NbTiPd2Si4 (Pm)

NbTiPd2Si4 was derived from HfTiPd2Si4 (Pm; itself made from TiSi by substitution) by replacing Hf by Nb.

Method
The geometry is from PBE (420 eV cutoff) under symmetry constraints. Values from the machine-learned potential MACE-MPA-0 follow a separate relaxation.

Computing times, on virtual CPUs of a shared Intel Xeon (Granite Rapids) server
Method | k-points | One run
PBE | 7×10×5 | 2.1 min on 1 CPU
r2SCAN | 7×10×5 | 2.8 min on 1 CPU
MACE-MPA-0 | n/a | under 1 s on 1 CPU
One run is the wall time to compute the 8-atom cell from scratch, at fixed geometry with those k-points, plus any analysis of its bands, orbitals and charges, which differs between methods.

The density of states is a broadened average over interpolated bands, and can be 20% or more from the value at the Fermi level itself.

Structure
The crystal is monoclinic (Pm). Its primitive cell in fractional coordinates:
a, b, c = 4.798, 3.676, 6.926 Å; α, β, γ = 90°, 88.8°, 90°
Si 0.8398 0.5 0.4398
Si 0.1562 0 0.5509
Si 0.3441 0 0.0527
Si 0.6614 0.5 0.9492
Ti 0.8487 0 0.1728
Pd 0.3516 0.5 0.3253
Pd 0.1504 0.5 0.8316
Nb 0.6478 0 0.6775

Properties
Property | Method and value
Formation energy (eV/atom) | PBE gives −0.439, MACE-MPA-0 gives −0.434
Volume per atom (Å³) | PBE gives 15.27, MACE-MPA-0 gives 14.74
Bulk modulus (GPa) | MACE-MPA-0 gives 131
Density of states at E_F (states/eV per atom) | PBE gives 0.40

It has no band gap in PBE, and the states at the Fermi level are mainly Ti d, Nb d and Si p.

Stability
At 0 K, MACE-MPA-0 finds it unstable, with imaginary vibration in a supercell of 64 atoms (down to 35i cm⁻¹).